Crystal record: Cs2Rb2TeSSe4 (Cm)

This crystal was derived from Rb2TeSe2 (Cmc21) by replacing 50% of the Te by S in an ordered pattern, then replacing 50% of the Rb by Cs in an ordered pattern.

We optimised the atoms and lattice with plane-wave HSE06 in VASP, keeping the symmetry. For comparison we relaxed it with r2SCAN (VASP) and the machine-learned potential MACE-MPA-0.

Computing times, on virtual CPUs of a shared AMD EPYC server
Method | k-points | One run
HSE06 (VASP) | 3×3×2 | not given
r2SCAN (VASP) | 4×4×3 | not given
r2SCAN+D3(BJ) (GPAW) | 4×4×3 | 3 min on 4 CPUs
MS0 (VASP) | 4×4×3 | not given
PBE0 (VASP) | 2×2×2 | not given
MACE-MPA-0 | n/a | under 1 s on 1 CPU
One run is the wall time to compute the 10-atom cell from scratch, at fixed geometry with those k-points, plus any analysis of its bands, orbitals and charges, which differs between methods. Semilocal runs correct the energies, forces and stresses of HSE06 (VASP) for a coarse k-mesh, and a single run's time leaves them out.

Spin-orbit coupling is left out of the properties listed below, though the crystal holds Te. The formation energy's elemental references include the S8 molecule. The HSE06 k-mesh is coarse, which can put its gap about 0.05 eV off.

The crystal is monoclinic (Cm). Its primitive cell in POSCAR format:
Cs2Rb2TeSSe4
1.0
-4.0058 0.165 5.7077
-4.0058 -0.165 -5.7077
0 -8.3903 -0.0275
Se Cs Rb S Te
4 2 2 1 1
Direct
0.0943 0.4186 0.8275
0.8861 0.5653 0.3308
0.5814 0.9057 0.8275
0.4347 0.1139 0.3308
0.9213 0.0787 0.4835
0.4012 0.5988 0.1944
0.0873 0.9127 0.9841
0.6038 0.3962 0.7134
0.7015 0.2985 0.1872
0.2885 0.7115 0.6437

Property | Method and value
Band gap (eV) | HSE06 gives 1.84, r2SCAN gives 1.15
Formation energy (eV/atom) | HSE06 gives −0.896, r2SCAN gives −0.972, MACE-MPA-0 gives −0.816
Volume per atom (Å³) | HSE06 gives 38.36, r2SCAN gives 37.58, MACE-MPA-0 gives 39.67
Bulk modulus (GPa) | MACE-MPA-0 gives 11

In HSE06 the valence edge is mainly Se p and Te p. PBE0 typically makes a semiconductor's gap 0.5 eV too wide. The hybrid PBE0 in the program VASP disagrees on the band gap, giving 2.52 eV.

At 0 K, MACE-MPA-0 finds no imaginary vibration in a supercell of 80 atoms. Its HSE06 energy of mixing from Rb4TeSSe4 and Cs4TeSSe4 in the Cm structure is +5 meV/atom.